Relaxed structures: CdSiAs2

In CdSiAs2, every As atom was replaced by P or Bi. Each began in the structure of CdSiAs2, and the atoms and the lattice relaxed within its symmetry.

CdSiAs2 (I-42d), relaxed in AM05 (SIESTA):
{"group": "I-42d", "cell": {"a": 5.918, "c": 11.035}, "sites": [["As", "8d", 0.2134, 0.25, 0.625], ["Cd", "4a", 0, 0, 0], ["Si", "4b", 0, 0, 0.5]]}

CdSiP2 (I-42d), relaxed in PBE (GPAW):
{"group": "I-42d", "cell": {"a": 5.719, "c": 10.598}, "sites": [["Cd", "4a", 0, 0, 0], ["P", "8d", 0.2054, 0.25, 0.625], ["Si", "4b", 0, 0, 0.5]]}

CdSiBi2 (I-42d), relaxed in PBEsol (our DFT code):
{"group": "I-42d", "cell": {"a": 6.527, "c": 12.394}, "sites": [["Bi", "8d", 0.2261, 0.25, 0.625], ["Cd", "4a", 0, 0, 0], ["Si", "4b", 0, 0, 0.5]]}

CdSiBi2 (I-42d), relaxed in PBE (GPAW):
{"group": "I-42d", "cell": {"a": 6.638, "c": 12.578}, "sites": [["Bi", "8d", 0.2244, 0.25, 0.625], ["Cd", "4a", 0, 0, 0], ["Si", "4b", 0, 0, 0.5]]}

CdSiBi2 (I-42d), relaxed in AM05 (SIESTA):
{"group": "I-42d", "cell": {"a": 6.584, "c": 12.487}, "sites": [["Bi", "8d", 0.226, 0.25, 0.625], ["Cd", "4a", 0, 0, 0], ["Si", "4b", 0, 0, 0.5]]}

CdSiP2 (I-42d), held on the lattice of CdSiAs2, relaxed in PBEsol (our DFT code):
{"group": "I-42d", "cell": {"a": 5.875, "c": 10.962}, "sites": [["Cd", "4a", 0, 0, 0], ["P", "8d", 0.2044, 0.25, 0.625], ["Si", "4b", 0, 0, 0.5]]}

CdSiP2 (I-42d), held on the lattice of CdSiAs2, relaxed in PBE (GPAW):
{"group": "I-42d", "cell": {"a": 5.967, "c": 11.113}, "sites": [["Cd", "4a", 0, 0, 0], ["P", "8d", 0.2021, 0.25, 0.625], ["Si", "4b", 0, 0, 0.5]]}

CdSiP2 (I-42d), held on the lattice of CdSiAs2, relaxed in r2SCAN (our DFT code):
{"group": "I-42d", "cell": {"a": 5.918, "c": 10.94}, "sites": [["Cd", "4a", 0, 0, 0], ["P", "8d", 0.2007, 0.25, 0.625], ["Si", "4b", 0, 0, 0.5]]}
